Relaxed structures: Al3As2Sb

Biaxial strain was applied to Al3As2Sb in the (10-10) plane. Positive strain is tensile. Indices refer to the conventional cell of the ordered crystal (P3m1). On the cubic axes of the simpler crystal in which As and Sb aren't told apart, (10-10) is of the type {211}. The atoms and the rest of the lattice relaxed, so that the only stress is the imposed one.

Al3As2Sb (P3m1), relaxed in r2SCAN+rVV10 (VASP):
{"group": "P3m1", "cell": {"a": 4.123, "c": 10.123}, "sites": [["Al", "1a", 0, 0, 0.0146], ["Al", "1b", "1/3", "2/3", 0.6511], ["Al", "1c", "2/3", "1/3", 0.3332], ["As", "1b", "1/3", "2/3", 0.4086], ["As", "1c", "2/3", "1/3", 0.0902], ["Sb", "1a", 0, 0, 0.7523]]}

Al3As2Sb (P3m1), +0.5% biaxial strain in the (10-10) plane, relaxed in r2SCAN (our DFT code):
{"group": "Cm", "cell": {"a": 7.134, "b": 4.152, "c": 10.193, "beta": 90.14}, "sites": [["Al", "2a", 0.1662, 0.5, 0.3486], ["Al", "2a", 0.3332, 0, 0.667], ["Al", "2a", 0.4998, 0.5, 0.986], ["As", "2a", 0.167, 0.5, 0.5909], ["As", "2a", 0.3336, 0, 0.9096], ["Sb", "2a", 0.0002, 0, 0.2478]]}

Al3As2Sb (P3m1), +0.5% biaxial strain in the (10-10) plane, relaxed in PBEsol (our DFT code):
{"group": "Cm", "cell": {"a": 7.121, "b": 4.146, "c": 10.173, "beta": 90.15}, "sites": [["Al", "2a", 0.0003, 0, 0.014], ["Al", "2a", 0.1668, 0.5, 0.3331], ["Al", "2a", 0.3338, 0, 0.6514], ["As", "2a", 0.1664, 0.5, 0.0902], ["As", "2a", 0.3329, 0, 0.4089], ["Sb", "2a", 0.4998, 0.5, 0.7524]]}

Al3As2Sb (P3m1), +0.5% biaxial strain in the (10-10) plane, relaxed in r2SCAN+rVV10 (VASP):
{"group": "Cm", "cell": {"a": 7.118, "b": 4.143, "c": 10.174, "beta": 90.15}, "sites": [["Al", "2a", 0.0003, 0, 0.0144], ["Al", "2a", 0.1668, 0.5, 0.333], ["Al", "2a", 0.3338, 0, 0.6509], ["As", "2a", 0.1664, 0.5, 0.0904], ["As", "2a", 0.333, 0, 0.4089], ["Sb", "2a", 0.4997, 0.5, 0.7524]]}

Al3As2Sb (P3m1), +1% biaxial strain in the (10-10) plane, relaxed in r2SCAN (our DFT code):
{"group": "Cm", "cell": {"a": 7.112, "b": 4.173, "c": 10.244, "beta": 90.28}, "sites": [["Al", "2a", 0.0005, 0, 0.0138], ["Al", "2a", 0.167, 0.5, 0.3328], ["Al", "2a", 0.3343, 0, 0.6513], ["As", "2a", 0.1662, 0.5, 0.0906], ["As", "2a", 0.3326, 0, 0.4094], ["Sb", "2a", 0.4995, 0.5, 0.7522]]}

Al3As2Sb (P3m1), +1% biaxial strain in the (10-10) plane, relaxed in PBEsol (our DFT code):
{"group": "Cm", "cell": {"a": 7.097, "b": 4.167, "c": 10.224, "beta": 90.31}, "sites": [["Al", "2a", 0.1656, 0.5, 0.3488], ["Al", "2a", 0.333, 0, 0.6671], ["Al", "2a", 0.4995, 0.5, 0.9862], ["As", "2a", 0.1675, 0.5, 0.5908], ["As", "2a", 0.3339, 0, 0.9096], ["Sb", "2a", 0.0005, 0, 0.2475]]}

Al3As2Sb (P3m1), +1% biaxial strain in the (10-10) plane, relaxed in r2SCAN+rVV10 (VASP):
{"group": "Cm", "cell": {"a": 7.095, "b": 4.164, "c": 10.224, "beta": 90.3}, "sites": [["Al", "2a", 0.1656, 0.5, 0.3492], ["Al", "2a", 0.3331, 0, 0.6672], ["Al", "2a", 0.4995, 0.5, 0.9859], ["As", "2a", 0.1674, 0.5, 0.5909], ["As", "2a", 0.3339, 0, 0.9093], ["Sb", "2a", 0.0004, 0, 0.2476]]}

Al3As2Sb (P3m1), +1.5% biaxial strain in the (10-10) plane, relaxed in r2SCAN (our DFT code):
{"group": "Cm", "cell": {"a": 7.091, "b": 4.193, "c": 10.295, "beta": 90.42}, "sites": [["Al", "2a", 0.1653, 0.5, 0.3488], ["Al", "2a", 0.3329, 0, 0.6673], ["Al", "2a", 0.4993, 0.5, 0.9865], ["As", "2a", 0.1677, 0.5, 0.5904], ["As", "2a", 0.3341, 0, 0.9092], ["Sb", "2a", 0.0007, 0, 0.2478]]}

Al3As2Sb (P3m1), +1.5% biaxial strain in the (10-10) plane, relaxed in PBEsol (our DFT code):
{"group": "Cm", "cell": {"a": 7.074, "b": 4.187, "c": 10.274, "beta": 90.46}, "sites": [["Al", "2a", 0.1652, 0.5, 0.3489], ["Al", "2a", 0.3328, 0, 0.6673], ["Al", "2a", 0.4992, 0.5, 0.9865], ["As", "2a", 0.1678, 0.5, 0.5905], ["As", "2a", 0.3342, 0, 0.9094], ["Sb", "2a", 0.0008, 0, 0.2474]]}

Al3As2Sb (P3m1), +1.5% biaxial strain in the (10-10) plane, relaxed in r2SCAN+rVV10 (VASP):
{"group": "Cm", "cell": {"a": 7.074, "b": 4.184, "c": 10.275, "beta": 90.44}, "sites": [["Al", "2a", 0.0007, 0, 0.0139], ["Al", "2a", 0.1671, 0.5, 0.3327], ["Al", "2a", 0.3348, 0, 0.6507], ["As", "2a", 0.1659, 0.5, 0.0909], ["As", "2a", 0.3322, 0, 0.4094], ["Sb", "2a", 0.4993, 0.5, 0.7525]]}

Al3As2Sb (P3m1), +1.5% biaxial strain in the (10-10) plane, relaxed in LDA (CP2K):
{"group": "Cm", "cell": {"a": 7.024, "b": 4.157, "c": 10.185, "beta": 90.43}, "sites": [["Al", "2a", 0.1653, 0.5, 0.3481], ["Al", "2a", 0.3329, 0, 0.6672], ["Al", "2a", 0.4992, 0.5, 0.987], ["As", "2a", 0.1678, 0.5, 0.5901], ["As", "2a", 0.3341, 0, 0.9096], ["Sb", "2a", 0.0008, 0, 0.248]]}

Al3As2Sb (P3m1), +1.5% biaxial strain in the (10-10) plane, other dimensions held, relaxed in r2SCAN (our DFT code):
{"group": "Cm", "cell": {"a": 7.156, "b": 4.193, "c": 10.294, "beta": 90.0}, "sites": [["Al", "2a", 0.1657, 0.5, 0.6514], ["Al", "2a", 0.333, 0, 0.3328], ["Al", "2a", 0.4993, 0.5, 0.0137], ["As", "2a", 0.1674, 0.5, 0.4096], ["As", "2a", 0.3337, 0, 0.0906], ["Sb", "2a", 0.0008, 0, 0.7519]]}

Al3As2Sb (P3m1), +1.5% biaxial strain in the (10-10) plane, other dimensions held, relaxed in PBEsol (our DFT code):
{"group": "Cm", "cell": {"a": 7.145, "b": 4.187, "c": 10.274, "beta": 90.0}, "sites": [["Al", "2a", 0.1657, 0.5, 0.6515], ["Al", "2a", 0.333, 0, 0.3329], ["Al", "2a", 0.4992, 0.5, 0.0137], ["As", "2a", 0.1675, 0.5, 0.4094], ["As", "2a", 0.3337, 0, 0.0904], ["Sb", "2a", 0.0008, 0, 0.7522]]}

Al3As2Sb (P3m1), +1.5% biaxial strain in the (10-10) plane, other dimensions held, relaxed in r2SCAN+rVV10 (VASP):
{"group": "Cm", "cell": {"a": 7.141, "b": 4.184, "c": 10.275, "beta": 90.0}, "sites": [["Al", "2a", 0.1657, 0.5, 0.6511], ["Al", "2a", 0.333, 0, 0.3328], ["Al", "2a", 0.4993, 0.5, 0.014], ["As", "2a", 0.1675, 0.5, 0.4093], ["As", "2a", 0.3337, 0, 0.0907], ["Sb", "2a", 0.0008, 0, 0.7521]]}
